Relaxed structures: Cs2HgSe

In Cs2HgSe, every Cs atom was replaced by Li, K or Rb. Each began in the structure of Cs2HgSe, and the atoms and the lattice relaxed within its symmetry.

Cs2HgSe (Fm-3m), relaxed in HSE06 (VASP):
{"group": "Fm-3m", "cell": {"a": 8.714}, "sites": [["Cs", "8c", 0.25, 0.25, 0.25], ["Hg", "4a", 0, 0, 0], ["Se", "4b", 0, 0, 0.5]]}

Cs2HgSe (Fm-3m), relaxed in r2SCAN (VASP):
{"group": "Fm-3m", "cell": {"a": 8.638}, "sites": [["Cs", "8c", 0.25, 0.25, 0.25], ["Hg", "4a", 0, 0, 0], ["Se", "4b", 0, 0, 0.5]]}

Cs2HgSe (Fm-3m), relaxed in WC (GPAW):
{"group": "Fm-3m", "cell": {"a": 8.451}, "sites": [["Cs", "8c", 0.25, 0.25, 0.25], ["Hg", "4a", 0, 0, 0], ["Se", "4b", 0, 0, 0.5]]}

Cs2HgSe (Fm-3m), relaxed in mBEEF (VASP):
{"group": "Fm-3m", "cell": {"a": 8.84}, "sites": [["Cs", "8c", 0.25, 0.25, 0.25], ["Hg", "4a", 0, 0, 0], ["Se", "4b", 0, 0, 0.5]]}

Cs2HgSe (Fm-3m), relaxed in vdW-DF (SIESTA):
{"group": "Fm-3m", "cell": {"a": 8.678}, "sites": [["Cs", "8c", 0.25, 0.25, 0.25], ["Hg", "4a", 0, 0, 0], ["Se", "4b", 0, 0, 0.5]]}

Li2HgSe (Fm-3m), unstable to distortion according to a learned potential, relaxed in PBEsol (VASP):
{"group": "Fm-3m", "cell": {"a": 6.659}, "sites": [["Hg", "4a", 0, 0, 0], ["Li", "8c", 0.25, 0.25, 0.25], ["Se", "4b", 0, 0, 0.5]]}

Li2HgSe (Fm-3m), unstable to distortion according to a learned potential, relaxed in r2SCAN (VASP):
{"group": "Fm-3m", "cell": {"a": 6.752}, "sites": [["Hg", "4a", 0, 0, 0], ["Li", "8c", 0.25, 0.25, 0.25], ["Se", "4b", 0, 0, 0.5]]}

Li2HgSe (Fm-3m), unstable to distortion according to a learned potential, relaxed in WC (GPAW):
{"group": "Fm-3m", "cell": {"a": 6.696}, "sites": [["Hg", "4a", 0, 0, 0], ["Li", "8c", 0.25, 0.25, 0.25], ["Se", "4b", 0, 0, 0.5]]}

Li2HgSe (Fm-3m), unstable to distortion according to a learned potential, relaxed in mBEEF (VASP):
{"group": "Fm-3m", "cell": {"a": 6.678}, "sites": [["Hg", "4a", 0, 0, 0], ["Li", "8c", 0.25, 0.25, 0.25], ["Se", "4b", 0, 0, 0.5]]}

Li2HgSe (Fm-3m), unstable to distortion according to a learned potential, relaxed in vdW-DF (SIESTA):
{"group": "Fm-3m", "cell": {"a": 6.854}, "sites": [["Hg", "4a", 0, 0, 0], ["Li", "8c", 0.25, 0.25, 0.25], ["Se", "4b", 0, 0, 0.5]]}

K2HgSe (Fm-3m), relaxed in PBEsol (VASP):
{"group": "Fm-3m", "cell": {"a": 7.851}, "sites": [["Hg", "4a", 0, 0, 0], ["K", "8c", 0.25, 0.25, 0.25], ["Se", "4b", 0, 0, 0.5]]}

K2HgSe (Fm-3m), relaxed in r2SCAN (VASP):
{"group": "Fm-3m", "cell": {"a": 7.942}, "sites": [["Hg", "4a", 0, 0, 0], ["K", "8c", 0.25, 0.25, 0.25], ["Se", "4b", 0, 0, 0.5]]}

K2HgSe (Fm-3m), relaxed in WC (GPAW):
{"group": "Fm-3m", "cell": {"a": 7.851}, "sites": [["Hg", "4a", 0, 0, 0], ["K", "8c", 0.25, 0.25, 0.25], ["Se", "4b", 0, 0, 0.5]]}

K2HgSe (Fm-3m), relaxed in mBEEF (VASP):
{"group": "Fm-3m", "cell": {"a": 8.059}, "sites": [["Hg", "4a", 0, 0, 0], ["K", "8c", 0.25, 0.25, 0.25], ["Se", "4b", 0, 0, 0.5]]}

K2HgSe (Fm-3m), relaxed in vdW-DF (SIESTA):
{"group": "Fm-3m", "cell": {"a": 8.043}, "sites": [["Hg", "4a", 0, 0, 0], ["K", "8c", 0.25, 0.25, 0.25], ["Se", "4b", 0, 0, 0.5]]}

Rb2HgSe (Fm-3m), relaxed in PBEsol (VASP):
{"group": "Fm-3m", "cell": {"a": 8.146}, "sites": [["Hg", "4a", 0, 0, 0], ["Rb", "8c", 0.25, 0.25, 0.25], ["Se", "4b", 0, 0, 0.5]]}

Rb2HgSe (Fm-3m), relaxed in r2SCAN (VASP):
{"group": "Fm-3m", "cell": {"a": 8.267}, "sites": [["Hg", "4a", 0, 0, 0], ["Rb", "8c", 0.25, 0.25, 0.25], ["Se", "4b", 0, 0, 0.5]]}

Rb2HgSe (Fm-3m), relaxed in WC (GPAW):
{"group": "Fm-3m", "cell": {"a": 8.148}, "sites": [["Hg", "4a", 0, 0, 0], ["Rb", "8c", 0.25, 0.25, 0.25], ["Se", "4b", 0, 0, 0.5]]}

Rb2HgSe (Fm-3m), relaxed in mBEEF (VASP):
{"group": "Fm-3m", "cell": {"a": 8.419}, "sites": [["Hg", "4a", 0, 0, 0], ["Rb", "8c", 0.25, 0.25, 0.25], ["Se", "4b", 0, 0, 0.5]]}

Rb2HgSe (Fm-3m), relaxed in vdW-DF (SIESTA):
{"group": "Fm-3m", "cell": {"a": 8.358}, "sites": [["Hg", "4a", 0, 0, 0], ["Rb", "8c", 0.25, 0.25, 0.25], ["Se", "4b", 0, 0, 0.5]]}

Rb2HgSe (Fm-3m), held on the lattice of Cs2HgSe, relaxed in HSE06 (VASP):
{"group": "Fm-3m", "cell": {"a": 8.713}, "sites": [["Hg", "4a", 0, 0, 0], ["Rb", "8c", 0.25, 0.25, 0.25], ["Se", "4b", 0, 0, 0.5]]}

Rb2HgSe (Fm-3m), held on the lattice of Cs2HgSe, relaxed in PBEsol (VASP):
{"group": "Fm-3m", "cell": {"a": 8.455}, "sites": [["Hg", "4a", 0, 0, 0], ["Rb", "8c", 0.25, 0.25, 0.25], ["Se", "4b", 0, 0, 0.5]]}

Rb2HgSe (Fm-3m), held on the lattice of Cs2HgSe, relaxed in r2SCAN (VASP):
{"group": "Fm-3m", "cell": {"a": 8.639}, "sites": [["Hg", "4a", 0, 0, 0], ["Rb", "8c", 0.25, 0.25, 0.25], ["Se", "4b", 0, 0, 0.5]]}

Rb2HgSe (Fm-3m), held on the lattice of Cs2HgSe, relaxed in WC (GPAW):
{"group": "Fm-3m", "cell": {"a": 8.451}, "sites": [["Hg", "4a", 0, 0, 0], ["Rb", "8c", 0.25, 0.25, 0.25], ["Se", "4b", 0, 0, 0.5]]}

Rb2HgSe (Fm-3m), held on the lattice of Cs2HgSe, relaxed in mBEEF (VASP):
{"group": "Fm-3m", "cell": {"a": 8.84}, "sites": [["Hg", "4a", 0, 0, 0], ["Rb", "8c", 0.25, 0.25, 0.25], ["Se", "4b", 0, 0, 0.5]]}

Rb2HgSe (Fm-3m), held on the lattice of Cs2HgSe, relaxed in vdW-DF (SIESTA):
{"group": "Fm-3m", "cell": {"a": 8.678}, "sites": [["Hg", "4a", 0, 0, 0], ["Rb", "8c", 0.25, 0.25, 0.25], ["Se", "4b", 0, 0, 0.5]]}
